Relaxed structures: MoSeTe

Sheets with different numbers of (0001) layers were taken from layered MoSeTe, stacked as in the bulk. Each sheet stands free in vacuum, and its atoms and in-plane lattice relaxed.

A sheet of MoSeTe (P63mc), 1 layer, relaxed in r2SCAN+D3(BJ) (VASP):
3
Lattice="3.4203 0 0 -1.7101 2.962 0 0 0 16.497" pbc="T T F"
Se 1.71 0.987 6.518
Mo 0 1.975 8.124
Te 1.71 0.987 9.976

A sheet of MoSeTe (P63mc), 2 layers, relaxed in r2SCAN+D3(BJ) (VASP):
6
Lattice="3.4187 0 0 -1.7094 2.9607 0 0 0 23.2434" pbc="T T F"
Se 1.709 0.987 6.493
Mo 0 1.974 8.099
Te 1.709 0.987 9.952
Se 0 1.974 13.288
Mo 1.709 0.987 14.895
Te 0 1.974 16.747

A sheet of MoSeTe (P63mc), 4 layers, relaxed in r2SCAN+D3(BJ) (VASP):
12
Lattice="3.4194 0 0 -1.7097 2.9613 0 0 0 36.7362" pbc="T T F"
Se 1.71 0.987 6.466
Mo 0 1.974 8.07
Te 1.71 0.987 9.924
Se 0 1.974 13.246
Mo 1.71 0.987 14.85
Te 0 1.974 16.703
Se 1.71 0.987 20.03
Mo 0 1.974 21.633
Te 1.71 0.987 23.486
Se 0 1.974 26.813
Mo 1.71 0.987 28.417
Te 0 1.974 30.267
